Relaxed structures: Pb3SnSe2Te2

In Pb3SnSe2Te2, one Sn atom in 4 was replaced by Li or In. All runs used one cell of 32 atoms, in which the atoms and the lattice relaxed.

Pb3SnSe2Te2 (P4mm), relaxed in r2SCAN+rVV10:
{"group": "P4mm", "cell": {"a": 4.439, "c": 12.801}, "sites": [["Pb", "1a", 0, 0, 0.3729], ["Pb", "1a", 0, 0, 0.8759], ["Pb", "1b", 0.5, 0.5, 0.6441], ["Se", "1b", 0.5, 0.5, 0.3599], ["Se", "1b", 0.5, 0.5, 0.8698], ["Sn", "1b", 0.5, 0.5, 0.1412], ["Te", "1a", 0, 0, 0.1196], ["Te", "1a", 0, 0, 0.6165]]}

Pb3SnSe2Te2 (P4mm), relaxed in rVV10:
{"group": "P4mm", "cell": {"a": 4.514, "c": 13.009}, "sites": [["Pb", "1a", 0, 0, 0.3738], ["Pb", "1a", 0, 0, 0.8762], ["Pb", "1b", 0.5, 0.5, 0.6429], ["Se", "1b", 0.5, 0.5, 0.3617], ["Se", "1b", 0.5, 0.5, 0.87], ["Sn", "1b", 0.5, 0.5, 0.1408], ["Te", "1a", 0, 0, 0.1185], ["Te", "1a", 0, 0, 0.616]]}

Li substituting for Sn in Pb3SnSe2Te2 (P4mm), 1 in 4, relaxed in r2SCAN+rVV10:
{"group": "I4mm", "cell": {"a": 8.812, "c": 25.626}, "sites": [["Li", "2a", 0, 0, 0.6671], ["Pb", "2a", 0, 0, 0.4315], ["Pb", "2a", 0, 0, 0.9299], ["Pb", "4b", 0, 0.5, 0.4269], ["Pb", "8c", 0.2467, 0.2467, 0.5647], ["Pb", "8c", 0.2499, 0.2499, 0.3121], ["Se", "2a", 0, 0, 0.0727], ["Se", "2a", 0, 0, 0.3159], ["Se", "2a", 0, 0, 0.5648], ["Se", "2a", 0, 0, 0.8182], ["Se", "4b", 0, 0.5, 0.0717], ["Se", "4b", 0, 0.5, 0.3141], ["Sn", "2a", 0, 0, 0.1806], ["Sn", "4b", 0, 0.5, 0.1799], ["Te", "8c", 0.2442, 0.2442, 0.6901], ["Te", "8c", 0.2498, 0.2498, 0.9417]]}

Li substituting for Sn in Pb3SnSe2Te2 (P4mm), 1 in 4, relaxed in rVV10:
{"group": "I4mm", "cell": {"a": 8.958, "c": 26.041}, "sites": [["Li", "2a", 0, 0, 0.1662], ["Pb", "2a", 0, 0, 0.43], ["Pb", "2a", 0, 0, 0.9319], ["Pb", "4b", 0, 0.5, 0.4275], ["Pb", "8c", 0.2473, 0.2473, 0.0642], ["Pb", "8c", 0.2499, 0.2499, 0.3121], ["Se", "2a", 0, 0, 0.0654], ["Se", "2a", 0, 0, 0.3176], ["Se", "2a", 0, 0, 0.572], ["Se", "2a", 0, 0, 0.8155], ["Se", "4b", 0, 0.5, 0.0708], ["Se", "4b", 0, 0.5, 0.3139], ["Sn", "2a", 0, 0, 0.6812], ["Sn", "4b", 0, 0.5, 0.1801], ["Te", "8c", 0.2429, 0.2429, 0.1905], ["Te", "8c", 0.2498, 0.2498, 0.4422]]}

In substituting for Sn in Pb3SnSe2Te2 (P4mm), 1 in 4, relaxed in r2SCAN+rVV10:
{"group": "I4mm", "cell": {"a": 8.861, "c": 25.59}, "sites": [["In", "2a", 0, 0, 0.1786], ["Pb", "2a", 0, 0, 0.4278], ["Pb", "2a", 0, 0, 0.9304], ["Pb", "4b", 0, 0.5, 0.4279], ["Pb", "8c", 0.2492, 0.2492, 0.0636], ["Pb", "8c", 0.2498, 0.2498, 0.8124], ["Se", "2a", 0, 0, 0.0674], ["Se", "2a", 0, 0, 0.3146], ["Se", "2a", 0, 0, 0.5709], ["Se", "2a", 0, 0, 0.8159], ["Se", "4b", 0, 0.5, 0.0704], ["Se", "4b", 0, 0.5, 0.3148], ["Sn", "2a", 0, 0, 0.6806], ["Sn", "4b", 0, 0.5, 0.1794], ["Te", "8c", 0.2465, 0.2465, 0.1898], ["Te", "8c", 0.2497, 0.2497, 0.4412]]}

In substituting for Sn in Pb3SnSe2Te2 (P4mm), 1 in 4, relaxed in rVV10:
{"group": "I4mm", "cell": {"a": 9.011, "c": 26.03}, "sites": [["In", "2a", 0, 0, 0.178], ["Pb", "2a", 0, 0, 0.4288], ["Pb", "2a", 0, 0, 0.9303], ["Pb", "4b", 0, 0.5, 0.4283], ["Pb", "8c", 0.2496, 0.2496, 0.0631], ["Pb", "8c", 0.25, 0.25, 0.8123], ["Se", "2a", 0, 0, 0.0664], ["Se", "2a", 0, 0, 0.3154], ["Se", "2a", 0, 0, 0.5705], ["Se", "2a", 0, 0, 0.8154], ["Se", "4b", 0, 0.5, 0.0692], ["Se", "4b", 0, 0.5, 0.3147], ["Sn", "2a", 0, 0, 0.6813], ["Sn", "4b", 0, 0.5, 0.1793], ["Te", "8c", 0.2466, 0.2466, 0.1906], ["Te", "8c", 0.2498, 0.2498, 0.4418]]}
